Relaxed structures: CaMg2Bi2

Films of CaMg2Bi2 with (0001) faces were cut to different thicknesses. Each has the bulk's composition, and bare surfaces. The in-plane lattice was held at the bulk's, and all atoms relaxed.

The (0001) surface of CaMg2Bi2 (P-3m1), 7.6 Å film, relaxed in PBEsol (GPAW):
5
Lattice="4.735 0 0 -2.3675 4.1006 0 0 0 18.6341" pbc="T T F"
Mg 0 2.734 6.758
Bi 2.368 1.367 7.404
Ca 0 0 9.317
Bi 0 2.734 11.23
Mg 2.368 1.367 11.876

The (0001) surface of CaMg2Bi2 (P-3m1), 15.2 Å film, relaxed in PBEsol (GPAW):
10
Lattice="4.735 0 0 -2.3675 4.1006 0 0 0 26.2267" pbc="T T F"
Mg 0 2.734 6.743
Bi 2.368 1.367 7.395
Ca 0 0 9.323
Bi 0 2.734 11.12
Mg 2.368 1.367 12.13
Mg 0 2.734 14.097
Bi 2.368 1.367 15.106
Ca 0 0 16.904
Bi 0 2.734 18.831
Mg 2.368 1.367 19.484

The (0001) surface of CaMg2Bi2 (P-3m1), 22.8 Å film, relaxed in PBEsol (GPAW):
15
Lattice="4.735 0 0 -2.3675 4.1006 0 0 0 33.8193" pbc="T T F"
Mg 0 2.734 6.738
Bi 2.368 1.367 7.391
Ca 0 0 9.318
Bi 0 2.734 11.115
Mg 2.368 1.367 12.125
Mg 0 2.734 14.091
Bi 2.368 1.367 15.102
Ca 0 0 16.91
Bi 0 2.734 18.718
Mg 2.368 1.367 19.729
Mg 0 2.734 21.694
Bi 2.368 1.367 22.704
Ca 0 0 24.501
Bi 0 2.734 26.428
Mg 2.368 1.367 27.081
